Relaxed structures: HgZnSTe

A uniaxial stress strained HgZnSTe along [11-20]. Positive strain is tensile. Indices refer to the conventional cell of the ordered crystal (R3m). The atoms and the rest of the lattice relaxed, so that the only stress is the imposed one.

HgZnSTe (R3m), unstable to distortion according to a learned potential, relaxed in PBE (VASP):
{"group": "R3m", "cell": {"a": 4.259, "c": 42.869}, "sites": [["Hg", "3a", 0, 0, 0.1243], ["Hg", "3a", 0, 0, 0.8875], ["S", "3a", 0, 0, 0.6831], ["S", "3a", 0, 0, 0.9469], ["Te", "3a", 0, 0, 0.1893], ["Te", "3a", 0, 0, 0.4264], ["Zn", "3a", 0, 0, 0.3642], ["Zn", "3a", 0, 0, 0.6283]]}

HgZnSTe (R3m), +0.5% uniaxial strain along [11-20], relaxed in PBE (VASP):
{"group": "Cm", "cell": {"a": 7.354, "b": 4.28, "c": 14.496, "beta": 99.91}, "sites": [["Hg", "2a", 0.1231, 0, 0.3727], ["Hg", "2a", 0.3861, 0.5, 0.6623], ["S", "2a", 0.1834, 0.5, 0.0493], ["S", "2a", 0.4473, 0.5, 0.8408], ["Te", "2a", 0.1894, 0, 0.568], ["Te", "2a", 0.4264, 0, 0.2794], ["Zn", "2a", 0.1292, 0.5, 0.8848], ["Zn", "2a", 0.3652, 0, 0.0927]]}

HgZnSTe (R3m), +1% uniaxial strain along [11-20], relaxed in PBE (VASP):
{"group": "Cm", "cell": {"a": 7.337, "b": 4.301, "c": 14.489, "beta": 100.06}, "sites": [["Hg", "2a", 0.122, 0, 0.3726], ["Hg", "2a", 0.3852, 0.5, 0.6621], ["S", "2a", 0.1837, 0.5, 0.0494], ["S", "2a", 0.4475, 0.5, 0.8408], ["Te", "2a", 0.1896, 0, 0.5682], ["Te", "2a", 0.4263, 0, 0.2796], ["Zn", "2a", 0.1299, 0.5, 0.8848], ["Zn", "2a", 0.3658, 0, 0.0927]]}

HgZnSTe (R3m), +1.5% uniaxial strain along [11-20], relaxed in PBE (VASP):
{"group": "Cm", "cell": {"a": 7.322, "b": 4.323, "c": 14.479, "beta": 100.21}, "sites": [["Hg", "2a", 0.1208, 0, 0.3724], ["Hg", "2a", 0.3844, 0.5, 0.6619], ["S", "2a", 0.184, 0.5, 0.0495], ["S", "2a", 0.4479, 0.5, 0.8408], ["Te", "2a", 0.1897, 0, 0.5683], ["Te", "2a", 0.4262, 0, 0.2797], ["Zn", "2a", 0.1307, 0.5, 0.8848], ["Zn", "2a", 0.3664, 0, 0.0927]]}

HgZnSTe (R3m), +1.5% uniaxial strain along [11-20], other dimensions held, relaxed in PBE (VASP):
{"group": "Cm", "cell": {"a": 7.376, "b": 4.323, "c": 14.5, "beta": 99.76}, "sites": [["Hg", "2a", 0.115, 0, 0.3385], ["Hg", "2a", 0.3782, 0.5, 0.6277], ["S", "2a", 0.0526, 0, 0.1595], ["S", "2a", 0.3169, 0, 0.9506], ["Te", "2a", 0.0731, 0.5, 0.7199], ["Te", "2a", 0.3098, 0.5, 0.4317], ["Zn", "2a", 0.1345, 0.5, 0.907], ["Zn", "2a", 0.3698, 0, 0.1151]]}
